Relaxed structures: Ta2Nb4AsP5

One point defect at a time was put into Ta2Nb4AsP5: P vacancy (site 4 of 5); Nb-on-Ta antisite (site 2 of 2). The perfect cell has 36 atoms. Its lattice was held, and the atoms relaxed.

A neutral P vacancy (site 4 of 5) in Ta2Nb4AsP5 (Cm), 36-atom cell, relaxed in PBE (GPAW):
35
Lattice="-5.9757 -5.0294 0.0131 5.9757 -5.0294 -0.0131 -2.8344 0 9.7239" pbc="T T T"
P 0.922 -6.706 0.184
P 0.91 -3.357 0.245
P -5.065 -5.026 0.258
Nb -3.222 -6.706 0.737
Nb 2.753 -5.033 0.717
Nb -3.222 -3.349 0.73
Nb -0.435 -8.365 1.599
Nb -0.435 -5.046 1.599
Nb -0.435 -1.676 1.602
As 3.159 -6.706 2.681
As -2.807 -5.025 2.707
As 3.169 -3.358 2.694
P -6.046 -5.023 3.528
P -0.07 -3.359 3.515
P -0.077 -6.706 3.555
Nb -4.231 -6.706 4.116
Nb 1.75 -5.032 4.114
Nb -4.226 -3.35 4.127
Nb -1.403 -8.394 4.909
Nb -1.403 -5.018 4.909
Nb -1.415 -1.676 4.908
P -3.704 -8.365 5.964
P 2.201 -6.706 5.977
P -3.704 -5.046 5.964
P -6.936 -5.012 6.771
P -0.96 -3.37 6.758
Ta -5.117 -6.706 7.306
Ta 0.876 -5.009 7.291
Ta -5.099 -3.373 7.304
Ta -2.354 -8.403 8.097
Ta -2.354 -5.009 8.097
Ta -2.347 -1.676 8.093
P 1.299 -6.706 9.114
P -4.642 -8.39 9.18
P -4.642 -5.022 9.18

A neutral Nb-on-Ta antisite (site 2 of 2) in Ta2Nb4AsP5 (Cm), 36-atom cell, relaxed in PBE (GPAW):
36
Lattice="-5.9757 -5.0294 0.0131 5.9757 -5.0294 -0.0131 -2.8344 0 9.7239" pbc="T T T"
P 0.913 -6.705 0.247
P 0.913 -3.354 0.247
P -5.064 -5.029 0.259
Nb -3.226 -6.706 0.736
Nb 2.751 -5.029 0.729
Nb -3.226 -3.353 0.736
Nb -0.44 -8.382 1.605
Nb -0.441 -5.029 1.605
Nb -0.44 -1.677 1.605
As 3.163 -6.707 2.684
As -2.816 -5.029 2.696
As 3.163 -3.351 2.684
P -0.056 -6.704 3.513
P -6.032 -5.029 3.525
P -0.056 -3.354 3.513
Nb -4.224 -6.706 4.119
Nb 1.756 -5.029 4.102
Nb -4.224 -3.353 4.119
Nb -1.407 -8.382 4.896
Nb -1.411 -5.029 4.896
Nb -1.407 -1.677 4.896
P 2.25 -6.703 5.947
P 2.25 -3.356 5.947
P -3.728 -5.029 5.96
P -0.966 -6.705 6.758
P -6.941 -5.029 6.773
P -0.966 -3.354 6.758
Ta -5.104 -6.709 7.308
Nb 0.871 -5.029 7.295
Ta -5.104 -3.35 7.308
Ta -2.357 -8.379 8.098
Ta -2.358 -5.029 8.096
Ta -2.357 -1.679 8.098
P -4.652 -8.385 9.179
P -4.652 -5.029 9.178
P -4.652 -1.673 9.179
